Relaxed structures: BeZn5Te6

In BeZn5Te6, every Zn atom was replaced by Cd or Hg. Each began in the structure of BeZn5Te6, and the atoms and the lattice relaxed within its symmetry.

BeZn5Te6 (P3m1), relaxed in r2SCAN (VASP):
{"group": "P3m1", "cell": {"a": 4.259, "c": 21.095}, "sites": [["Be", "1b", "1/3", "2/3", 0.0005], ["Te", "1b", "1/3", "2/3", 0.1172], ["Te", "1b", "1/3", "2/3", 0.4563], ["Te", "1b", "1/3", "2/3", 0.7953], ["Te", "1c", "2/3", "1/3", 0.2869], ["Te", "1c", "2/3", "1/3", 0.6259], ["Te", "1c", "2/3", "1/3", 0.9652], ["Zn", "1b", "1/3", "2/3", 0.331], ["Zn", "1b", "1/3", "2/3", 0.67], ["Zn", "1c", "2/3", "1/3", 0.1616], ["Zn", "1c", "2/3", "1/3", 0.5005], ["Zn", "1c", "2/3", "1/3", 0.8396]]}

BeZn5Te6 (P3m1), relaxed in PBEsol (GPAW):
{"group": "P3m1", "cell": {"a": 4.22, "c": 20.893}, "sites": [["Be", "1b", "1/3", "2/3", 0.0001], ["Te", "1b", "1/3", "2/3", 0.1172], ["Te", "1b", "1/3", "2/3", 0.4564], ["Te", "1b", "1/3", "2/3", 0.7953], ["Te", "1c", "2/3", "1/3", 0.2869], ["Te", "1c", "2/3", "1/3", 0.6259], ["Te", "1c", "2/3", "1/3", 0.9654], ["Zn", "1b", "1/3", "2/3", 0.331], ["Zn", "1b", "1/3", "2/3", 0.67], ["Zn", "1c", "2/3", "1/3", 0.1617], ["Zn", "1c", "2/3", "1/3", 0.5005], ["Zn", "1c", "2/3", "1/3", 0.8397]]}

BeCd5Te6 (P3m1), relaxed in PBEsol (GPAW):
{"group": "P3m1", "cell": {"a": 4.461, "c": 22.214}, "sites": [["Be", "1b", "1/3", "2/3", 0.0008], ["Cd", "1b", "1/3", "2/3", 0.3291], ["Cd", "1b", "1/3", "2/3", 0.673], ["Cd", "1c", "2/3", "1/3", 0.1573], ["Cd", "1c", "2/3", "1/3", 0.501], ["Cd", "1c", "2/3", "1/3", 0.8453], ["Te", "1b", "1/3", "2/3", 0.1104], ["Te", "1b", "1/3", "2/3", 0.4545], ["Te", "1b", "1/3", "2/3", 0.7984], ["Te", "1c", "2/3", "1/3", 0.2826], ["Te", "1c", "2/3", "1/3", 0.6264], ["Te", "1c", "2/3", "1/3", 0.9712]]}

BeHg5Te6 (P3m1), relaxed in PBEsol (GPAW):
{"group": "P3m1", "cell": {"a": 4.488, "c": 22.332}, "sites": [["Be", "1b", "1/3", "2/3", 0.0005], ["Hg", "1b", "1/3", "2/3", 0.3288], ["Hg", "1b", "1/3", "2/3", 0.6735], ["Hg", "1c", "2/3", "1/3", 0.157], ["Hg", "1c", "2/3", "1/3", 0.5011], ["Hg", "1c", "2/3", "1/3", 0.8464], ["Te", "1b", "1/3", "2/3", 0.1095], ["Te", "1b", "1/3", "2/3", 0.4541], ["Te", "1b", "1/3", "2/3", 0.7987], ["Te", "1c", "2/3", "1/3", 0.2819], ["Te", "1c", "2/3", "1/3", 0.6264], ["Te", "1c", "2/3", "1/3", 0.972]]}

BeCd5Te6 (P3m1), held on the lattice of BeZn5Te6, relaxed in r2SCAN (VASP):
{"group": "P3m1", "cell": {"a": 4.259, "c": 21.095}, "sites": [["Be", "1b", "1/3", "2/3", 0.9975], ["Cd", "1b", "1/3", "2/3", 0.3292], ["Cd", "1b", "1/3", "2/3", 0.6741], ["Cd", "1c", "2/3", "1/3", 0.1569], ["Cd", "1c", "2/3", "1/3", 0.5017], ["Cd", "1c", "2/3", "1/3", 0.8473], ["Te", "1b", "1/3", "2/3", 0.1082], ["Te", "1b", "1/3", "2/3", 0.4543], ["Te", "1b", "1/3", "2/3", 0.7992], ["Te", "1c", "2/3", "1/3", 0.2818], ["Te", "1c", "2/3", "1/3", 0.6268], ["Te", "1c", "2/3", "1/3", 0.9732]]}

BeCd5Te6 (P3m1), held on the lattice of BeZn5Te6, relaxed in PBEsol (GPAW):
{"group": "P3m1", "cell": {"a": 4.22, "c": 20.893}, "sites": [["Be", "1b", "1/3", "2/3", 0.9965], ["Cd", "1b", "1/3", "2/3", 0.3291], ["Cd", "1b", "1/3", "2/3", 0.6743], ["Cd", "1c", "2/3", "1/3", 0.1567], ["Cd", "1c", "2/3", "1/3", 0.5017], ["Cd", "1c", "2/3", "1/3", 0.8475], ["Te", "1b", "1/3", "2/3", 0.1081], ["Te", "1b", "1/3", "2/3", 0.4543], ["Te", "1b", "1/3", "2/3", 0.7995], ["Te", "1c", "2/3", "1/3", 0.2817], ["Te", "1c", "2/3", "1/3", 0.6269], ["Te", "1c", "2/3", "1/3", 0.9736]]}
